Relaxed structures from a DFT study of interstitial Cl in GaN (P63mc)

They can include metastable forms and reference structures, such as a clean host or a free molecule. Learned potentials proposed many of the starting structures, and made any amorphous part.

A periodic cell (ClGa36N36, charge -1), relaxed in r2SCAN:
73
Lattice="9.5516 0 0 4.7758 8.2719 0 0 0 10.3689" pbc="T T T"
Ga 3.193 1.842 0.013
Ga 7.985 4.607 0.008
Ga 11.176 4.646 0
Ga 9.613 7.353 0
Cl 13.456 7.768 0.936
N 6.417 1.821 1.947
N 4.789 4.64 1.947
N 7.986 4.607 1.949
N 3.209 1.849 1.953
N 9.558 1.889 1.991
N 11.171 4.648 1.957
N 6.417 7.327 1.99
N 9.612 7.346 1.958
Ga 6.39 3.686 2.545
Ga 1.603 0.922 2.569
Ga 4.805 0.917 2.574
Ga 3.199 3.698 2.575
Ga 9.581 3.707 2.585
Ga 8.004 6.439 2.584
Ga 7.972 0.951 2.789
Ga 4.812 6.423 2.789
Ga 11.119 6.417 2.782
N 12.698 7.327 3.142
N 1.619 0.933 4.521
N 4.779 0.922 4.527
N 3.19 3.675 4.528
N 6.391 3.688 4.49
N 9.559 3.694 4.529
N 7.98 6.428 4.528
N 7.978 1.064 4.791
N 4.914 6.373 4.79
N 11.005 6.353 4.774
Ga 12.723 7.343 5.06
Ga 3.197 1.844 5.184
Ga 6.324 1.897 5.176
Ga 9.627 1.895 5.187
Ga 4.807 4.526 5.177
Ga 11.138 4.537 5.219
Ga 7.971 4.601 5.177
Ga 6.456 7.387 5.187
Ga 9.499 7.374 5.219
N 3.188 1.837 7.145
N 6.287 1.887 7.094
N 9.638 1.88 7.112
N 4.78 4.496 7.095
N 7.966 4.596 7.148
N 6.45 7.402 7.112
N 11.157 4.532 7.153
N 12.737 7.349 7.189
N 9.506 7.391 7.152
Ga 7.957 1.054 7.497
Ga 4.895 6.359 7.498
Ga 11.056 6.38 7.617
Ga 1.608 0.925 7.81
Ga 4.772 0.934 7.805
Ga 3.198 3.66 7.806
Ga 6.372 3.675 7.815
Ga 9.559 3.671 7.82
Ga 7.962 6.439 7.819
N 7.94 1.114 9.409
N 4.935 6.316 9.411
Ga 12.785 7.38 9.367
N 11.128 6.423 9.593
N 1.6 0.92 9.756
N 4.791 0.928 9.751
N 3.201 3.682 9.751
N 6.388 3.685 9.757
N 9.585 3.699 9.759
N 7.999 6.447 9.759
Ga 6.419 1.827 10.337
Ga 4.794 4.641 10.337
Ga 9.514 1.824 10.357
Ga 6.34 7.322 10.357

A periodic cell (ClGa36N36, charge +1), relaxed in r2SCAN:
73
Lattice="9.5516 0 0 4.7758 8.2719 0 0 0 10.3689" pbc="T T T"
Ga 6.396 1.828 0.001
Ga 4.8 4.606 0.016
Ga 8 4.581 0.004
Ga 6.379 7.389 0.005
Ga 9.559 7.355 0.013
Ga 12.745 7.378 0.001
Cl 9.07 1.563 1.079
N 3.169 1.834 1.96
N 6.353 1.809 1.989
N 4.786 4.595 1.958
N 7.987 4.569 1.97
N 11.137 4.577 1.959
N 9.542 7.341 1.958
N 12.709 7.345 1.988
N 6.363 7.38 1.97
Ga 4.753 0.905 2.587
Ga 3.194 3.677 2.588
Ga 6.37 3.664 2.591
Ga 4.771 6.433 2.591
Ga 7.956 6.426 2.582
Ga 11.125 6.413 2.587
N 9.621 1.872 2.654
Ga 1.714 0.866 2.764
Ga 9.572 3.802 2.767
Ga 7.768 0.801 2.863
N 4.782 0.912 4.536
N 3.203 3.684 4.536
N 6.375 3.683 4.539
N 4.788 6.432 4.539
N 7.971 6.439 4.532
N 11.144 6.44 4.536
N 1.643 0.903 4.702
N 9.566 3.726 4.705
N 7.928 0.898 4.754
Ga 9.571 1.847 5.206
Ga 3.242 1.868 5.204
Ga 6.314 1.875 5.216
Ga 4.79 4.601 5.195
Ga 7.927 4.629 5.202
Ga 11.202 4.628 5.204
Ga 6.382 7.306 5.202
Ga 12.743 7.284 5.216
Ga 9.557 7.354 5.194
N 3.253 1.873 7.128
N 6.329 1.872 7.135
N 7.919 4.628 7.13
N 11.214 4.633 7.129
N 6.379 7.296 7.131
N 12.749 7.294 7.135
N 9.579 1.851 7.244
N 4.792 4.6 7.153
N 9.559 7.354 7.155
Ga 1.738 0.848 7.627
Ga 7.873 0.863 7.605
Ga 9.567 3.835 7.624
Ga 4.792 0.919 7.817
Ga 3.212 3.688 7.807
Ga 6.368 3.684 7.812
Ga 4.787 6.424 7.813
Ga 7.969 6.435 7.82
Ga 11.154 6.442 7.818
Ga 9.652 1.893 9.377
N 7.91 0.888 9.539
N 1.708 0.887 9.579
N 9.586 3.79 9.576
N 4.794 0.922 9.76
N 3.205 3.685 9.755
N 6.394 3.674 9.761
N 7.966 6.433 9.762
N 11.158 6.444 9.76
N 4.791 6.452 9.761
Ga 3.193 1.842 10.368
Ga 11.154 4.598 10.366

A periodic cell (ClGa36N36, atomic moments summing to 0.8 μB), relaxed in r2SCAN:
73
Lattice="9.5516 0 0 4.7758 8.2719 0 0 0 10.3689" pbc="T T T"
Ga 3.194 1.842 0.008
Ga 7.986 4.608 0.005
Cl 13.33 7.686 1.027
N 3.201 1.844 1.949
N 6.404 1.826 1.947
N 4.787 4.628 1.946
N 7.983 4.604 1.949
N 11.167 4.63 1.949
N 9.597 7.35 1.949
N 9.55 1.873 1.985
N 6.403 7.326 1.986
Ga 1.602 0.921 2.572
Ga 4.794 0.921 2.575
Ga 3.197 3.686 2.575
Ga 6.388 3.685 2.553
Ga 9.575 3.699 2.583
Ga 7.996 6.436 2.583
Ga 11.067 6.386 2.745
Ga 7.958 1.017 2.791
Ga 4.862 6.379 2.792
N 12.673 7.317 3.022
N 1.62 0.934 4.522
N 4.788 0.93 4.526
N 3.201 3.679 4.526
N 6.397 3.693 4.501
N 9.57 3.701 4.529
N 7.992 6.435 4.528
N 11.075 6.393 4.728
N 7.983 1.035 4.755
N 4.887 6.394 4.756
Ga 12.752 7.362 5.114
Ga 3.201 1.846 5.184
Ga 6.331 1.895 5.188
Ga 9.632 1.895 5.193
Ga 4.808 4.533 5.189
Ga 7.98 4.606 5.181
Ga 11.158 4.551 5.207
Ga 6.458 7.392 5.192
Ga 9.521 7.386 5.206
N 3.191 1.839 7.144
N 6.305 1.885 7.105
N 9.632 1.879 7.115
N 4.787 4.512 7.105
N 11.16 4.541 7.136
N 7.971 4.6 7.146
N 6.446 7.398 7.113
N 9.516 7.389 7.136
N 12.745 7.355 7.198
Ga 7.965 1.059 7.54
Ga 4.903 6.364 7.538
Ga 11.053 6.379 7.622
Ga 1.611 0.927 7.81
Ga 4.775 0.935 7.799
Ga 3.199 3.664 7.799
Ga 6.38 3.68 7.814
Ga 9.564 3.678 7.813
Ga 7.969 6.441 7.812
Ga 12.767 7.369 9.379
N 7.958 1.077 9.459
N 4.914 6.348 9.456
N 11.119 6.417 9.589
N 4.793 0.929 9.745
N 3.203 3.683 9.745
N 1.595 0.917 9.76
N 6.39 3.685 9.755
N 9.584 3.696 9.754
N 7.996 6.447 9.754
Ga 6.414 1.829 10.339
Ga 4.794 4.636 10.337
Ga 9.527 1.837 10.36
Ga 11.177 4.638 10.358
Ga 6.356 7.327 10.36
Ga 9.606 7.357 10.358

A periodic cell (ClGa36N36, atomic moments summing to 0.8 μB), relaxed in r2SCAN:
73
Lattice="9.5516 0 0 4.7758 8.2719 0 0 0 10.3689" pbc="T T T"
Ga 3.182 1.745 0.022
Ga 9.531 1.739 0.008
Ga 4.827 4.595 0.021
Ga 7.88 4.598 0.009
Ga 6.359 7.325 0.001
Ga 9.48 7.374 0.011
Ga 12.784 7.375 0.011
N 3.168 1.735 1.948
N 9.54 1.718 1.926
N 4.82 4.604 1.948
N 7.874 4.608 1.93
N 9.466 7.364 1.933
N 12.796 7.363 1.93
N 6.354 1.808 1.963
N 11.129 4.563 2.022
N 6.358 7.319 1.96
Ga 3.289 3.576 2.406
Ga 9.412 3.568 2.356
Ga 11.132 6.551 2.359
Ga 1.575 0.87 2.622
Ga 4.762 0.887 2.636
Ga 7.947 0.889 2.635
Ga 6.355 3.649 2.635
Ga 4.777 6.415 2.622
Ga 7.936 6.408 2.625
Ga 11.13 4.576 4.148
N 9.423 3.567 4.276
N 11.145 6.548 4.285
N 3.244 3.611 4.358
N 1.58 0.895 4.567
N 4.756 0.896 4.575
N 7.949 0.89 4.577
N 6.347 3.655 4.577
N 4.767 6.408 4.569
N 7.963 6.397 4.573
Ga 6.354 1.814 5.191
Ga 3.161 1.854 5.171
Ga 9.542 1.852 5.161
Ga 7.989 4.538 5.172
Ga 4.725 4.558 5.172
Ga 6.365 7.324 5.196
Ga 9.584 7.304 5.174
Ga 12.694 7.304 5.161
Cl 10.771 4.742 6.207
N 3.161 1.843 7.139
N 6.347 1.808 7.133
N 9.538 1.84 7.139
N 4.728 4.551 7.139
N 6.352 7.323 7.136
N 12.696 7.304 7.139
N 7.956 4.537 7.157
N 9.562 7.321 7.158
Ga 7.941 0.891 7.743
Ga 1.575 0.896 7.76
Ga 4.756 0.895 7.756
Ga 6.344 3.643 7.757
Ga 4.755 6.398 7.759
Ga 7.95 6.396 7.756
Ga 3.257 3.597 7.965
Ga 9.473 3.597 7.985
Ga 11.141 6.491 7.984
N 11.191 4.546 8.255
N 1.584 0.884 9.71
N 4.769 0.902 9.705
N 7.942 0.899 9.691
N 6.352 3.642 9.704
N 4.773 6.411 9.709
N 7.941 6.411 9.707
N 3.272 3.593 9.946
N 9.451 3.6 9.952
N 11.132 6.52 9.957
Ga 11.14 4.57 10.323
Ga 6.358 1.813 10.363

A periodic cell (ClGa36N36, atomic moments summing to 0.8 μB), relaxed in r2SCAN:
73
Lattice="9.5516 0 0 4.7758 8.2719 0 0 0 10.3689" pbc="T T T"
Ga 9.561 1.839 0.047
Ga 4.791 4.613 0.032
Ga 7.968 4.597 0.048
Ga 6.364 7.347 0.032
Ga 12.763 7.352 0.032
Ga 11.157 4.599 0.052
Ga 4.78 0.916 1.554
N 3.093 1.883 1.737
N 6.514 1.915 1.671
N 9.552 7.248 1.747
N 9.567 1.836 1.989
N 4.788 4.583 1.98
N 7.97 4.603 1.99
N 11.162 4.601 1.992
N 6.376 7.351 1.979
N 12.738 7.359 1.981
Ga 1.636 0.931 2.58
Ga 7.931 0.945 2.577
Ga 3.201 3.625 2.585
Ga 6.382 3.628 2.579
Ga 9.565 3.679 2.601
Ga 4.781 6.429 2.607
Ga 7.998 6.459 2.584
Ga 11.116 6.465 2.586
Cl 5.004 1.091 3.628
N 9.574 3.685 4.544
N 4.79 6.437 4.547
N 1.639 0.935 4.55
N 7.958 0.944 4.56
N 3.202 3.64 4.559
N 6.396 3.655 4.564
N 8.002 6.46 4.553
N 11.126 6.46 4.559
Ga 9.573 1.846 5.157
Ga 4.794 4.59 5.165
Ga 7.983 4.604 5.16
Ga 11.163 4.601 5.163
Ga 6.388 7.36 5.171
Ga 12.744 7.364 5.166
Ga 3.114 1.877 5.394
Ga 6.457 1.882 5.404
Ga 9.557 7.261 5.396
N 4.738 0.883 5.68
N 9.563 1.85 7.105
N 4.784 4.605 7.116
N 7.981 4.593 7.108
N 11.149 4.594 7.112
N 6.372 7.349 7.122
N 12.752 7.346 7.117
N 3.095 1.897 7.37
N 6.465 1.89 7.367
N 9.563 7.236 7.376
Ga 4.777 0.914 7.739
Ga 1.533 0.895 7.797
Ga 8.042 0.89 7.785
Ga 9.564 3.678 7.774
Ga 3.185 3.75 7.797
Ga 6.388 3.755 7.785
Ga 4.786 6.434 7.78
Ga 7.914 6.387 7.802
Ga 11.213 6.389 7.803
N 1.538 0.881 9.72
N 8.047 0.876 9.703
N 9.565 3.68 9.745
N 3.197 3.758 9.723
N 6.379 3.768 9.703
N 4.787 6.435 9.74
N 7.905 6.4 9.725
N 11.223 6.399 9.728
N 4.788 0.921 9.807
Ga 6.508 1.915 10.124
Ga 3.069 1.914 10.167
Ga 9.563 7.211 10.174

A periodic cell (ClGa70N70, charge -1), relaxed in r2SCAN:
141
Lattice="9.5516 5.5146 -5.1844 3.1839 11.0292 5.1844 11.1435 -2.7573 5.1844" pbc="T T T"
Cl 8.656 5 -4.189
N 11.175 4.57 -3.167
N 9.543 7.395 -3.166
Ga 11.127 6.426 -2.56
Ga 6.315 3.647 -2.375
Ga 9.574 3.665 -2.358
Ga 7.96 6.461 -2.357
N 7.896 4.56 -2.003
N 1.571 0.908 -0.627
N 12.792 3.678 -0.599
N 15.947 3.672 -0.634
N 11.149 6.438 -0.595
N 14.324 6.431 -0.597
N 9.581 9.24 -0.599
N 12.731 9.19 -0.597
N 11.153 11.976 -0.634
N 6.173 3.566 -0.414
N 9.702 3.604 -0.405
N 7.971 6.6 -0.404
Ga 7.929 4.579 -0.077
Ga 3.164 1.829 0.019
Ga 12.749 1.84 0.008
Ga 14.369 4.59 0.031
Ga 17.549 4.579 -0.007
Ga 12.733 7.353 0.03
Ga 15.917 7.36 0.017
Ga 7.968 10.124 0.008
Ga 14.331 10.107 0.017
Ga 11.158 10.151 0.031
Ga 12.739 12.91 -0.008
Ga 6.323 1.779 0.092
Ga 9.579 1.793 0.077
Ga 4.7 4.59 0.092
Ga 11.213 4.604 0.08
Ga 6.341 7.401 0.076
Ga 9.593 7.41 0.08
N 17.527 10.121 1.949
N 4.782 -0.92 1.978
N 3.177 1.836 1.981
N 6.358 1.812 2.035
N 9.553 1.801 2.02
N 12.744 1.836 1.96
N 15.946 1.82 1.967
N 1.593 4.604 1.978
N 4.746 4.602 2.034
N 7.95 4.592 1.953
N 11.175 4.613 2.026
N 14.362 4.59 1.986
N 17.558 4.566 1.962
N 6.336 7.374 2.019
N 9.581 7.374 2.026
N 12.747 7.361 1.987
N 15.929 7.352 1.972
N 19.108 7.355 1.968
N 7.961 10.122 1.96
N 11.155 10.146 1.986
N 14.331 10.121 1.972
N 9.547 12.903 1.966
N 12.732 12.925 1.96
N 15.922 12.873 1.967
Ga 4.76 0.909 2.636
Ga 7.95 0.912 2.644
Ga 11.163 0.921 2.631
Ga 14.335 0.924 2.612
Ga 3.166 3.67 2.636
Ga 6.367 3.678 2.593
Ga 9.543 3.678 2.57
Ga 12.758 3.665 2.601
Ga 15.967 3.655 2.606
Ga 4.764 6.431 2.643
Ga 7.955 6.428 2.57
Ga 11.158 6.444 2.637
Ga 14.34 6.435 2.602
Ga 17.528 6.412 2.585
Ga 20.704 6.45 2.632
Ga 6.378 9.21 2.63
Ga 9.552 9.219 2.601
Ga 12.742 9.204 2.602
Ga 15.937 9.203 2.573
Ga 19.098 9.181 2.604
Ga 7.966 11.956 2.612
Ga 11.147 12.004 2.606
Ga 14.316 11.976 2.585
Ga 17.498 11.951 2.604
Ga 15.936 14.708 2.632
Ga 22.316 12.886 4.235
N 9.518 -1.659 4.256
N 3.321 9.075 4.257
N 20.661 11.929 4.409
N 9.544 3.669 4.538
N 12.733 3.654 4.54
N 7.949 6.432 4.538
N 17.521 6.453 4.534
N 9.53 9.201 4.54
N 15.952 9.21 4.514
N 14.348 11.948 4.534
N 7.947 0.922 4.589
N 11.138 0.911 4.576
N 14.28 0.913 4.565
N 6.367 3.677 4.564
N 15.943 3.659 4.557
N 4.772 6.423 4.587
N 11.149 6.437 4.592
N 14.339 6.435 4.566
N 6.357 9.192 4.575
N 12.741 9.202 4.567
N 19.124 9.208 4.557
N 7.93 11.912 4.566
N 11.139 11.981 4.557
N 17.536 11.959 4.557
Ga 14.334 4.554 5.13
Ga 15.957 7.386 5.134
Ga 11.109 10.14 5.13
Ga 14.374 10.128 5.134
Ga 11.095 -0.95 5.202
Ga 9.549 1.837 5.196
Ga 12.712 1.825 5.213
Ga 7.963 4.599 5.176
Ga 11.139 4.568 5.152
Ga 6.364 7.354 5.195
Ga 9.525 7.365 5.152
Ga 12.741 7.358 5.172
Ga 4.724 10.086 5.202
Ga 7.935 10.098 5.213
Ga 17.534 10.125 5.194
Ga 20.715 10.151 5.193
Ga 19.148 12.866 5.194
N 14.33 4.525 7.058
N 11.139 4.551 7.098
N 9.509 7.375 7.098
N 15.984 7.393 7.068
N 14.394 10.148 7.067
N 17.52 10.117 7.149
N 11.082 10.151 7.058
N 12.742 7.359 7.182
Ga 11.039 6.376 7.64
Ga 14.46 6.357 7.558
Ga 12.734 9.348 7.558
Ga 12.741 3.68 7.78
Ga 9.556 9.197 7.78
Ga 15.927 9.198 7.788

A periodic cell (ClGa70N70, charge +1), relaxed in r2SCAN:
141
Lattice="9.5516 5.5146 -5.1844 3.1839 11.0292 5.1844 11.1435 -2.7573 5.1844" pbc="T T T"
N 7.915 4.584 -3.21
N 11.127 4.64 -3.232
Ga 6.339 3.643 -2.58
Ga 9.539 3.704 -2.587
N 9.622 7.394 -2.55
Ga 11.272 6.391 -2.426
Ga 7.744 6.309 -2.334
N 12.729 3.69 -0.658
N 6.356 3.67 -0.622
N 9.541 3.701 -0.634
N 15.911 3.673 -0.644
N 14.338 6.439 -0.626
N 12.733 9.189 -0.618
N 11.154 11.954 -0.627
N 7.907 6.403 -0.46
N 11.189 6.415 -0.504
N 9.559 9.24 -0.503
Ga 12.762 1.856 -0.053
Ga 3.182 1.837 -0.011
Ga 6.36 1.836 0.017
Ga 9.529 1.856 -0.043
Ga 4.766 4.59 0.018
Ga 11.146 4.57 0.049
Ga 14.323 4.596 -0.006
Ga 17.513 4.573 -0.016
Ga 15.937 7.347 0.01
Ga 9.553 7.354 0.031
Ga 7.939 10.125 0.049
Ga 14.327 10.11 0.016
Ga 12.739 12.886 0.01
Ga 7.941 4.552 0.083
Ga 6.32 7.359 0.083
Ga 12.768 7.367 0.061
Ga 11.172 10.132 0.061
Cl 20.201 4.315 1.076
N 9.502 1.874 1.901
N 12.785 1.88 1.888
N 14.316 4.603 1.944
N 9.552 12.855 1.944
N 4.761 -0.911 1.954
N 3.184 1.837 1.953
N 6.366 1.841 1.967
N 15.913 1.835 1.955
N 1.59 4.597 1.953
N 4.766 4.591 1.97
N 7.943 4.584 2.014
N 11.132 4.578 1.987
N 17.478 4.563 1.975
N 6.348 7.345 2.014
N 15.942 7.345 1.965
N 19.133 7.316 1.952
N 9.546 7.35 1.982
N 12.749 7.362 2
N 7.939 10.109 1.988
N 11.158 10.119 2
N 14.33 10.112 1.971
N 17.514 10.104 1.961
N 12.74 12.892 1.965
N 15.916 12.873 1.961
Ga 11.146 1.086 2.42
Ga 4.786 0.921 2.603
Ga 7.953 0.915 2.586
Ga 14.328 0.919 2.582
Ga 3.178 3.674 2.61
Ga 6.35 3.67 2.625
Ga 9.534 3.685 2.628
Ga 12.741 3.695 2.603
Ga 15.875 3.669 2.605
Ga 4.76 6.423 2.625
Ga 7.954 6.432 2.616
Ga 11.139 6.431 2.594
Ga 14.342 6.43 2.591
Ga 17.528 6.41 2.598
Ga 6.365 9.173 2.628
Ga 9.546 9.19 2.594
Ga 12.746 9.198 2.623
Ga 15.923 9.189 2.593
Ga 19.104 9.175 2.576
Ga 7.978 11.944 2.603
Ga 11.147 11.965 2.591
Ga 14.327 11.953 2.593
Ga 17.517 11.952 2.571
Ga 15.906 14.714 2.577
Ga 20.722 6.567 2.76
Ga 11.22 -0.875 4.172
N 9.478 -1.881 4.326
N 11.167 1.022 4.365
N 4.877 11.916 4.365
N 7.976 0.899 4.546
N 14.321 0.915 4.538
N 11.133 6.418 4.54
N 14.335 6.415 4.531
N 3.175 9.214 4.546
N 9.533 9.189 4.54
N 19.112 9.177 4.526
N 20.689 11.942 4.54
N 11.131 11.963 4.532
N 17.523 11.954 4.515
N 6.363 3.669 4.571
N 9.546 3.657 4.571
N 12.741 3.677 4.553
N 15.908 3.669 4.563
N 4.768 6.433 4.571
N 7.954 6.43 4.569
N 17.527 6.412 4.551
N 6.349 9.196 4.572
N 12.738 9.192 4.581
N 15.923 9.187 4.559
N 7.963 11.952 4.553
N 14.327 11.953 4.559
Ga 12.732 7.319 5.136
Ga 15.923 7.324 5.142
Ga 11.112 10.125 5.136
Ga 17.54 10.124 5.131
Ga 9.576 1.807 5.173
Ga 12.733 1.837 5.173
Ga 7.957 4.589 5.194
Ga 11.14 4.586 5.187
Ga 14.321 4.591 5.201
Ga 6.361 7.354 5.194
Ga 9.552 7.353 5.177
Ga 4.761 10.147 5.173
Ga 7.95 10.112 5.187
Ga 14.335 10.114 5.176
Ga 20.694 10.106 5.178
Ga 19.103 12.867 5.182
Ga 22.269 12.88 5.168
N 11.143 4.58 7.138
N 12.725 7.294 7.077
N 15.925 7.293 7.085
N 9.555 7.356 7.128
N 11.087 10.131 7.077
N 17.572 10.132 7.073
N 14.328 4.595 7.151
N 14.341 10.119 7.196
Ga 12.62 9.125 7.585
Ga 16.065 9.11 7.604
Ga 12.742 3.686 7.787
Ga 11.129 6.414 7.77
Ga 14.32 6.432 7.771
Ga 9.526 9.19 7.771

A periodic cell (ClGa70N70, atomic moments summing to 0.8 μB), relaxed in r2SCAN:
141
Lattice="9.5516 5.5146 -5.1844 3.1839 11.0292 5.1844 11.1435 -2.7573 5.1844" pbc="T T T"
Cl 8.516 4.915 -4.13
N 11.157 4.568 -3.184
N 9.534 7.377 -3.184
Ga 11.127 6.424 -2.569
Ga 6.26 3.615 -2.426
Ga 9.62 3.617 -2.373
Ga 7.943 6.521 -2.372
N 7.87 4.543 -2.14
N 1.572 0.906 -0.631
N 12.771 3.681 -0.613
N 15.943 3.671 -0.644
N 11.144 6.433 -0.607
N 14.325 6.431 -0.611
N 9.574 9.218 -0.613
N 12.732 9.189 -0.611
N 11.152 11.97 -0.644
N 6.259 3.614 -0.462
N 9.655 3.627 -0.435
N 7.969 6.547 -0.435
Ga 3.169 1.83 0.014
Ga 12.746 1.841 -0.001
Ga 7.955 4.593 -0.023
Ga 14.36 4.591 0.016
Ga 17.546 4.575 -0.021
Ga 12.735 7.352 0.021
Ga 15.919 7.355 0.008
Ga 7.967 10.118 -0.001
Ga 11.155 10.141 0.016
Ga 14.329 10.11 0.008
Ga 12.736 12.907 -0.021
Ga 6.346 1.797 0.072
Ga 9.572 1.795 0.072
Ga 4.728 4.599 0.072
Ga 11.201 4.607 0.075
Ga 6.341 7.392 0.071
Ga 9.591 7.396 0.075
N 15.932 1.823 1.948
N 17.525 10.118 1.944
N 9.544 12.886 1.947
N 4.78 -0.916 1.967
N 3.172 1.832 1.971
N 6.358 1.82 2.013
N 9.554 1.806 2.01
N 12.742 1.841 1.951
N 1.596 4.598 1.967
N 4.755 4.596 2.013
N 7.956 4.593 1.966
N 11.169 4.611 2.016
N 14.356 4.593 1.97
N 17.543 4.571 1.951
N 19.106 7.348 1.959
N 6.342 7.371 2.01
N 9.578 7.368 2.016
N 12.745 7.359 1.976
N 15.925 7.352 1.96
N 7.966 10.115 1.951
N 11.155 10.137 1.97
N 14.33 10.115 1.96
N 12.731 12.905 1.95
N 15.917 12.873 1.959
Ga 4.76 0.913 2.624
Ga 7.949 0.915 2.63
Ga 11.166 0.922 2.618
Ga 14.324 0.92 2.598
Ga 3.17 3.667 2.624
Ga 6.366 3.676 2.598
Ga 9.55 3.674 2.58
Ga 12.758 3.67 2.594
Ga 15.95 3.659 2.595
Ga 4.767 6.426 2.629
Ga 7.957 6.434 2.58
Ga 11.16 6.443 2.632
Ga 14.338 6.435 2.596
Ga 17.518 6.422 2.578
Ga 20.706 6.448 2.617
Ga 6.382 9.209 2.617
Ga 9.557 9.214 2.594
Ga 12.742 9.2 2.596
Ga 15.935 9.2 2.567
Ga 19.097 9.176 2.592
Ga 7.958 11.945 2.597
Ga 11.144 11.985 2.595
Ga 14.321 11.96 2.578
Ga 17.495 11.95 2.592
Ga 15.937 14.708 2.617
Ga 22.291 12.87 4.214
N 9.537 -1.697 4.283
N 3.3 9.107 4.283
N 20.642 11.917 4.391
N 9.544 3.666 4.537
N 12.739 3.656 4.534
N 15.945 3.662 4.546
N 7.948 6.43 4.537
N 17.524 6.439 4.529
N 9.536 9.203 4.534
N 15.947 9.206 4.509
N 19.117 9.197 4.544
N 11.144 11.977 4.547
N 14.339 11.956 4.529
N 17.524 11.956 4.544
N 7.953 0.915 4.574
N 11.148 0.911 4.565
N 14.309 0.913 4.555
N 6.367 3.675 4.559
N 4.771 6.429 4.574
N 11.146 6.435 4.584
N 14.337 6.436 4.558
N 6.364 9.197 4.565
N 12.742 9.198 4.559
N 7.946 11.934 4.555
Ga 11.141 4.566 5.146
Ga 14.334 4.564 5.129
Ga 9.525 7.366 5.146
Ga 15.953 7.38 5.13
Ga 11.119 10.132 5.129
Ga 14.368 10.126 5.13
Ga 11.108 -0.939 5.192
Ga 9.553 1.834 5.188
Ga 12.728 1.827 5.202
Ga 7.963 4.597 5.176
Ga 6.366 7.356 5.188
Ga 12.741 7.356 5.172
Ga 4.741 10.088 5.191
Ga 7.947 10.109 5.202
Ga 17.528 10.12 5.18
Ga 20.708 10.138 5.17
Ga 19.134 12.864 5.171
N 11.139 4.544 7.089
N 14.333 4.532 7.061
N 9.505 7.375 7.089
N 15.982 7.388 7.065
N 11.091 10.147 7.062
N 14.389 10.147 7.065
N 17.518 10.114 7.139
N 12.737 7.354 7.177
Ga 11.029 6.368 7.622
Ga 14.458 6.362 7.568
Ga 12.739 9.341 7.568
Ga 12.741 3.677 7.769
Ga 9.555 9.196 7.769
Ga 15.925 9.194 7.776

A periodic cell (ClGa36N36, charge +1), relaxed in HSE06:
73
Lattice="9.5516 0 0 4.7758 8.2719 0 0 0 10.3689" pbc="T T T"
Ga 6.396 1.826 0.004
Ga 4.798 4.605 0.019
Ga 9.558 7.353 0.013
Ga 12.742 7.379 0.003
Cl 9.051 1.553 1.1
N 3.17 1.833 1.956
N 6.354 1.811 1.995
N 4.788 4.597 1.963
N 7.987 4.568 1.967
N 11.138 4.58 1.956
N 9.541 7.342 1.962
N 12.711 7.347 1.994
N 6.362 7.383 1.966
Ga 4.753 0.908 2.589
N 9.624 1.875 2.645
Ga 3.193 3.677 2.588
Ga 6.372 3.666 2.597
Ga 4.774 6.435 2.597
Ga 7.952 6.425 2.579
Ga 11.127 6.413 2.588
Ga 1.715 0.868 2.76
Ga 9.574 3.803 2.761
Ga 7.76 0.798 2.868
N 4.783 0.911 4.539
N 3.205 3.686 4.536
N 6.374 3.681 4.546
N 4.785 6.432 4.546
N 7.973 6.439 4.53
N 11.143 6.441 4.538
N 1.644 0.903 4.695
N 9.567 3.725 4.695
N 7.926 0.896 4.753
Ga 9.571 1.847 5.204
Ga 3.24 1.867 5.2
Ga 6.314 1.872 5.223
Ga 4.79 4.6 5.198
Ga 7.931 4.627 5.198
Ga 11.2 4.627 5.201
Ga 6.383 7.308 5.199
Ga 12.741 7.285 5.223
Ga 9.556 7.353 5.199
N 3.256 1.872 7.125
N 6.331 1.87 7.141
N 7.92 4.629 7.127
N 11.212 4.634 7.126
N 6.38 7.294 7.127
N 12.75 7.298 7.141
N 9.584 1.851 7.239
N 4.794 4.6 7.155
N 9.561 7.353 7.158
Ga 1.743 0.845 7.623
Ga 7.876 0.866 7.618
Ga 9.567 3.836 7.622
Ga 4.792 0.917 7.816
Ga 3.213 3.689 7.801
Ga 6.371 3.685 7.813
Ga 4.789 6.424 7.812
Ga 7.971 6.436 7.816
Ga 11.155 6.443 7.816
Ga 9.649 1.892 9.372
N 7.914 0.889 9.546
N 1.707 0.891 9.572
N 9.588 3.787 9.569
N 3.205 3.685 9.75
N 4.796 0.922 9.76
N 6.391 3.672 9.763
N 7.964 6.433 9.76
N 11.159 6.444 9.76
N 4.786 6.451 9.762
Ga 3.195 1.842 10.362
Ga 7.999 4.579 10.367
Ga 11.155 4.598 10.362
Ga 6.375 7.391 10.366
